Orthorhombic Ni5Al7 from first principles

This crystal was modelled from Ag5Al7 (Amm2) by replacing Ag by Ni.

PBEsol: plane-wave DFT, gave the structure
HSE06: hybrid DFT, relaxed for itself
MACE-MPA-0: machine-learned potential, relaxed for itself
HSE12: hybrid DFT, at the PBEsol geometry

Computing times, on virtual CPUs of a shared AMD EPYC server
Method | k-points | One run
PBEsol | 8×6×6 | 92 s on 1 CPU
r2SCAN | 8×6×6 | 73 s on 1 CPU
HSE12 | 8×6×6 | 97 s on 8 CPUs
HSE06 | 8×6×6 | 2.1 min on 8 CPUs
MACE-MPA-0 | n/a | under 1 s on 1 CPU
PBEsol+DMFT (w2dynamics) | 10×6×6 | not given
One run is the wall time to compute the 12-atom cell from scratch, at fixed geometry with those k-points, plus any analysis of its bands, orbitals and charges, which differs between methods. DMFT's k-points and times are for primitive cells, which can have fewer atoms, and one run covers its bands and all the iterations of its loop.

The properties listed below are for a state with no moment on Ni. HSE06 tends to make a metal's bands too wide and its moments too large, so a GGA is often nearer to measurement. HSE12 tends to make a metal's bands too wide and its moments too large, so a GGA is often nearer to measurement. HSE12 is a refit of the screened hybrid HSE06, with more exact exchange. The density of states is a broadened average over interpolated bands, and can be 20% or more from the value at the Fermi level itself.

{"space_group": "Amm2 (No. 38)", "abc_angstrom": [3.565, 5.488, 15.696], "angles": [90, 90, 90], "sites": [["Al", "2a", 0, 0, 0.6517], ["Al", "2a", 0, 0, 0.3404], ["Al", "2a", 0, 0, 0.1507], ["Al", "4e", 0.5, 0.2589, 0.2535], ["Al", "4e", 0.5, 0.2617, 0.4371], ["Ni", "2a", 0, 0, 0.0001], ["Ni", "2a", 0, 0, 0.8321], ["Ni", "2a", 0, 0, 0.4951], ["Ni", "4e", 0.5, 0.2516, 0.0938]]}

At 0 K, MACE-MPA-0 finds no imaginary vibration in a supercell of 24 atoms.

Formation energy (eV/atom): PBEsol gives −0.379, HSE06 gives −0.411, MACE-MPA-0 gives −0.384
Volume per atom (Å³): PBEsol gives 12.80, HSE06 gives 12.91, MACE-MPA-0 gives 13.06
Bulk modulus (GPa): MACE-MPA-0 gives 121
Density of states within 0.4 eV of E_F (states/eV per atom): PBEsol gives 0.44, HSE06 gives 0.31, HSE12 gives 0.29

It has no band gap in PBEsol. It has none in HSE12 or HSE06 either. The force field EAM disagrees on the volume per atom, giving 14.45 Å³. Dynamical mean-field theory (PBEsol+DMFT in w2dynamics; U = 8.5 eV and J = 0.93 eV on Ni d) describes the paramagnet at 600 K. Such results depend on U and J. The paramagnet is a Fermi liquid. It has a mass enhancement of 1.2 and no large unscreened d moment.